Relaxed structures: YScHf2P4

One point defect at a time was put into YScHf2P4: Sc vacancy; Hf-on-Sc antisite; N interstitial. The perfect cell has 32 atoms. Its lattice was held, and the atoms relaxed.

A neutral Sc vacancy in YScHf2P4 (P2/m), 32-atom cell, relaxed in r2SCAN:
{"group": "C2/m", "cell": {"a": 13.063, "b": 15.095, "c": 7.597, "beta": 124.96}, "sites": [["Hf", "2c", 0, 0, 0.5], ["Hf", "2d", 0, 0.5, 0.5], ["Hf", "4h", 0, 0.251, 0.5], ["Hf", "8j", 0.2487, 0.124, 0.4979], ["P", "4i", 0.2467, 0.5, 0.732], ["P", "4i", 0.2485, 0, 0.7374], ["P", "8j", 0.0052, 0.375, 0.2567], ["P", "8j", 0.0074, 0.1259, 0.2635], ["P", "8j", 0.249, 0.2498, 0.7371], ["Sc", "2b", 0, 0.5, 0], ["Sc", "4g", 0, 0.2471, 0], ["Y", "8j", 0.2471, 0.124, 0.9994]]}

A neutral Sc vacancy in YScHf2P4 (P2/m), 32-atom cell, relaxed in PBEsol:
{"group": "C2/m", "cell": {"a": 12.919, "b": 14.93, "c": 7.519, "beta": 124.96}, "sites": [["Hf", "2c", 0, 0, 0.5], ["Hf", "2d", 0, 0.5, 0.5], ["Hf", "4h", 0, 0.2503, 0.5], ["Hf", "8j", 0.2491, 0.1243, 0.4986], ["P", "4i", 0.2493, 0, 0.7388], ["P", "4i", 0.2493, 0.5, 0.7353], ["P", "8j", 0.0049, 0.3747, 0.256], ["P", "8j", 0.0071, 0.1244, 0.2596], ["P", "8j", 0.2493, 0.2497, 0.7381], ["Sc", "2b", 0, 0.5, 0], ["Sc", "4g", 0, 0.2477, 0], ["Y", "8j", 0.2475, 0.1242, 0.9995]]}

A neutral Hf-on-Sc antisite in YScHf2P4 (P2/m), 32-atom cell, relaxed in r2SCAN:
{"group": "C2/m", "cell": {"a": 13.063, "b": 15.095, "c": 7.597, "beta": 124.96}, "sites": [["Hf", "2a", 0, 0, 0], ["Hf", "2c", 0, 0, 0.5], ["Hf", "2d", 0, 0.5, 0.5], ["Hf", "4h", 0, 0.2479, 0.5], ["Hf", "8j", 0.2493, 0.1247, 0.499], ["P", "4i", 0.2486, 0, 0.7365], ["P", "4i", 0.2497, 0.5, 0.7382], ["P", "8j", 0.0055, 0.124, 0.2561], ["P", "8j", 0.0065, 0.3745, 0.2602], ["P", "8j", 0.2487, 0.2499, 0.7362], ["Sc", "2b", 0, 0.5, 0], ["Sc", "4g", 0, 0.25, 0], ["Y", "8j", 0.2496, 0.375, 0.9996]]}

A neutral Hf-on-Sc antisite in YScHf2P4 (P2/m), 32-atom cell, relaxed in PBEsol:
{"group": "C2/m", "cell": {"a": 12.919, "b": 14.93, "c": 7.519, "beta": 124.96}, "sites": [["Hf", "2a", 0, 0, 0], ["Hf", "2c", 0, 0, 0.5], ["Hf", "2d", 0, 0.5, 0.5], ["Hf", "4h", 0, 0.2483, 0.5], ["Hf", "8j", 0.2493, 0.1246, 0.499], ["P", "4i", 0.2491, 0, 0.7378], ["P", "4i", 0.2497, 0.5, 0.739], ["P", "8j", 0.0051, 0.1243, 0.2553], ["P", "8j", 0.0062, 0.3745, 0.2586], ["P", "8j", 0.2493, 0.2499, 0.7374], ["Sc", "2b", 0, 0.5, 0], ["Sc", "4g", 0, 0.2499, 0], ["Y", "8j", 0.2496, 0.375, 0.9996]]}

A neutral N interstitial in YScHf2P4 (P2/m), 32-atom cell, relaxed in r2SCAN:
33
Lattice="4.3491 0 6.2284 -6.5315 7.5474 -0.0038 -6.5315 -7.5474 -0.0038" pbc="T T T"
Sc -9.718 -1.959 0.02
Sc -9.813 1.968 -0.005
Y -6.491 3.747 0.044
Y -6.509 -3.798 0.055
Sc -3.209 -1.914 0.058
Y -6.605 -0.061 0.118
Sc -3.251 1.816 0.059
Y -6.504 7.513 0.054
N -8.232 -1.195 1.25
P -2.17 -3.782 1.649
P -5.412 -5.684 1.695
P -5.309 -1.944 1.693
P -2.194 -0.046 1.66
P -5.387 1.854 1.695
P -2.201 3.605 1.679
P -5.335 5.647 1.686
P -8.891 0.292 1.771
Hf -7.596 -1.901 3.089
Hf -1.052 -1.923 3.14
Hf -4.312 -3.836 3.155
Hf -4.323 -0.048 3.16
Hf -1.083 1.805 3.177
Hf -7.552 1.973 3.216
Hf -4.324 3.737 3.16
Hf 2.076 0.022 3.254
P -6.472 -3.828 4.638
P -3.256 -1.943 4.572
P -3.261 5.647 4.603
P -3.289 -5.682 4.669
P -0.016 -0.052 4.729
P -6.467 -0.033 4.658
P -3.293 1.848 4.652
P -6.457 3.818 4.677

A neutral N interstitial in YScHf2P4 (P2/m), 32-atom cell, relaxed in PBEsol:
33
Lattice="4.303 0 6.1657 -6.4597 7.4648 -0.0055 -6.4597 -7.4648 -0.0055" pbc="T T T"
Sc -9.629 -1.933 -0.006
Sc -9.705 1.944 -0.004
Y -6.42 3.708 0.043
Y -6.44 -3.749 0.055
Sc -3.171 -1.892 0.058
Y -6.531 -0.053 0.117
Sc -3.214 1.801 0.056
Y -6.438 7.434 0.056
N -8.127 -1.228 1.215
P -2.147 -3.744 1.622
P -2.175 -0.043 1.635
P -5.347 -5.622 1.668
P -5.244 -1.918 1.667
P -8.79 0.257 1.747
P -5.323 1.837 1.667
P -2.18 3.574 1.654
P -5.274 5.587 1.66
Hf -4.261 -3.792 3.12
Hf -7.5 -1.873 3.077
Hf -1.038 -1.898 3.104
Hf -4.278 -0.041 3.129
Hf -1.071 1.788 3.142
Hf -4.276 3.696 3.127
Hf 2.047 0.015 3.228
Hf -7.467 1.947 3.181
P -3.217 -1.916 4.528
P -3.25 -5.62 4.625
P -6.4 -3.789 4.593
P -6.396 -0.021 4.624
P -3.257 1.832 4.612
P -6.386 3.779 4.636
P -3.227 5.585 4.566
P -0.021 -0.052 4.692
